Relaxed structures: Zr2S2SeTe

Sheets with different numbers of (100) layers were taken from layered Zr2S2SeTe, stacked as in the bulk. Indices refer to the conventional cell of the ordered crystal (Pm). On the hexagonal axes of the simpler crystal in which Se and Te aren't told apart, (100) is of the type {0001}. Each sheet stands free in vacuum, and its atoms and in-plane lattice relaxed.

A sheet of Zr2S2SeTe (Pm), 1 layer, relaxed in PBE+D3(BJ):
6
Lattice="6.4785 0 0 0 3.7291 0 0 0 16.3197" pbc="T T F"
S 4.338 0 6.542
S 1.068 1.865 6.516
Zr 0.026 0 7.882
Zr 3.212 1.865 7.89
Se 2.166 0 9.534
Te 5.386 1.865 9.839

A sheet of Zr2S2SeTe (Pm), 2 layers, relaxed in PBE+D3(BJ):
12
Lattice="6.4638 0 0 0 3.7213 0 0 0 22.433" pbc="T T F"
S 4.319 0 6.531
S 1.071 1.861 6.496
Zr 0.025 0 7.865
Zr 3.202 1.861 7.888
Se 2.156 0 9.539
Te 5.379 1.861 9.807
S 1.079 1.861 12.633
S 4.342 0 12.667
Zr 0.043 0 14.014
Zr 3.216 1.861 14.015
Se 2.177 0 15.664
Te 5.387 1.861 15.967

A sheet of Zr2S2SeTe (Pm), 3 layers, relaxed in PBE+D3(BJ):
18
Lattice="6.4585 0 0 0 3.7186 0 0 0 28.5463" pbc="T T F"
S 4.313 0 6.53
S 1.067 1.859 6.496
Zr 0.022 0 7.867
Zr 3.197 1.859 7.888
Se 2.152 0 9.541
Te 5.37 1.859 9.81
S 1.087 1.859 12.615
S 4.33 0 12.658
Zr 0.044 0 13.996
Zr 3.212 1.859 14.014
Se 2.17 0 15.667
Te 5.389 1.859 15.93
S 1.091 1.859 18.745
S 4.352 0 18.778
Zr 0.056 0 20.126
Zr 3.227 1.859 20.127
Se 2.19 0 21.777
Te 5.396 1.859 22.08
